Trigonal TaW4MoP6 from first principles

TaW4MoP6 was derived from TaW4MoN6 (P3m1; itself made from WN by substitution) by replacing N by P.

Method
VASP relaxed the cell in r2SCAN, with PBE PAW potentials (P, Mo_sv, Ta_pv, W_sv), a 520 eV cutoff, Gaussian smearing of 0.1 eV. A copy was also relaxed with PBEsol (Quantum ESPRESSO) and the machine-learned potential PET-MAD-S 1.6.

Computing times, on virtual CPUs of a shared Intel Xeon server
Method | k-points | One run
r2SCAN (VASP) | 11×11×2 | not given
PBEsol (Quantum ESPRESSO) | 11×11×2 | 2.5 min on 8 CPUs
r2SCAN-L (VASP) | 11×11×2 | not given
PET-MAD-S 1.6 | n/a | under 1 s on 1 CPU
PBEsol+DMFT (w2dynamics) | 12×12×2 | not given
One run is the wall time to compute the 12-atom cell from scratch, at fixed geometry with those k-points, plus any analysis of its bands, orbitals and charges, which differs between methods. DMFT's k-points and times are for primitive cells, which can have fewer atoms, and one run covers its bands and all the iterations of its loop.

The cell's proportions changed by 28% as it relaxed. A machine-learned potential finds that this structure, once disturbed, distorts and gains at least 359 meV per atom. The formation energy's elemental references include orthorhombic P. The density of states is a broadened average over interpolated bands, and can be 20% or more from the value at the Fermi level itself.

Structure
The crystal is trigonal (P3m1). Its primitive cell in extended XYZ format, in Å:
12
Lattice="3.1036 0 0 -1.5518 2.6878 0 0 0 24.1362" pbc="T T T"
P 0 1.792 0.297
P 1.552 0.896 4.303
P 0 1.792 8.309
P 1.552 0.896 12.302
P 0 1.792 16.43
P 1.552 0.896 20.421
Mo 0 1.792 10.747
Ta 1.552 0.896 14.78
W 0 1.792 2.737
W 1.552 0.896 6.743
W 0 1.792 18.85
W 1.552 0.896 22.865

Properties
Property | Method and value
Formation energy (eV/atom) | r2SCAN gives 0.107, PBEsol gives 0.032, PET-MAD-S 1.6 gives 0.094
Volume per atom (Å³) | r2SCAN gives 16.78, PBEsol gives 15.95, PET-MAD-S 1.6 gives 16.60
Density of states within 0.4 eV of E_F (states/eV per atom) | r2SCAN gives 0.72, PBEsol gives 0.80

It has no band gap in r2SCAN. Dynamical mean-field theory (PBEsol+DMFT in w2dynamics; U = 3.7 eV and J = 0.53 eV on Mo d; a static U of 2 eV on P p) describes the paramagnet at 600 K. Such results depend on U and J, and some true Mott insulators stay metals. The paramagnet is a Fermi liquid. It has a mass enhancement of 1.0 and no large unscreened d moment.

Stability
At 0 K, PET-MAD-S 1.6 finds it unstable, with imaginary vibration at the zone centre (down to 39i cm⁻¹). In r2SCAN it is unstable against its elements.